Relaxed structures: HfZr3Zn8

In HfZr3Zn8, every Zr atom was replaced by Sc, Mn or Ta. Each began in the structure of HfZr3Zn8, and the atoms and the lattice relaxed within its symmetry.

HfTa3Zn8 (P3m1), held on the lattice of HfZr3Zn8, relaxed in PBEsol (VASP):
{"group": "P3m1", "cell": {"a": 5.19, "c": 8.244}, "sites": [["Hf", "1a", 0, 0, 0.0031], ["Ta", "1a", 0, 0, 0.3734], ["Ta", "1b", "1/3", "2/3", 0.504], ["Ta", "1b", "1/3", "2/3", 0.8531], ["Zn", "1c", "2/3", "1/3", 0.4336], ["Zn", "1c", "2/3", "1/3", 0.9325], ["Zn", "3d", 0.0136, 0.5068, 0.1866], ["Zn", "3d", 0.3212, 0.1606, 0.6816]]}
